Computed properties of ScFe5Sn2C2 (I4/mmm)

This crystal was derived from ScMn5Sn2C2 (I4/mmm; itself made from Mn3SnC by substitution) by replacing Mn by Fe.

Method
Structure relaxed by PBE in the program VASP. Also run on that structure: r2SCAN (VASP). Relaxed separately: the machine-learned potential PET-OMat-S.

Computing times, on virtual CPUs of a shared server
Method | k-points | One run
PBE (VASP) | 7×7×7 | 2.9 min on 6 CPUs
r2SCAN (VASP) | 7×7×7 | 5 min on 4 CPUs
PET-OMat-S | n/a | under 1 s on 1 CPU
One run is the wall time to compute the 10-atom cell from scratch, at fixed geometry with those k-points, plus any analysis of its bands, orbitals and charges, which differs between methods.

A machine-learned potential finds that this structure, once disturbed, distorts and gains at least 5 meV per atom. The formation energy's elemental references include diamond-cubic C. Bulk ScFe5Sn2C2 was computed with parallel spins. At its relaxed geometry under PBE, one antiparallel start ends about 25 meV per magnetic atom lower, so the moment, gap and stability given are not the ground state's.

Structure
The crystal is tetragonal (I4/mmm). Its primitive cell in POSCAR format:
ScFe5Sn2C2
1.0
-0.4136 5.7323 0
-5.747 -0.0548 0
3.0803 -2.8388 3.9349
C Sc Fe Sn
2 1 5 2
Direct
0.2662 0.2662 0
0.7338 0.7338 0
0 0 0
0 0.5 0
0 0 0.5
0.5 0 0
0.5 0.5 0.5
0.5 0.5 0
0.5 0 0.5
0 0.5 0.5

Properties
Property | PBE | PET-OMat-S | r2SCAN
Formation energy (eV/atom) | −0.003 | 0.004 | n/a
Spin moment per atom (μB) | 0.90 | n/a | 1.20
Volume per atom (Å³) | 12.97 | 12.54 | n/a
Bulk modulus (GPa) | n/a | 75 | n/a

It has no band gap in PBE, and the states at the Fermi level are mainly Fe d.

Stability
At 0 K, PET-OMat-S finds it unstable, with imaginary vibration at the zone centre (down to 58i cm⁻¹).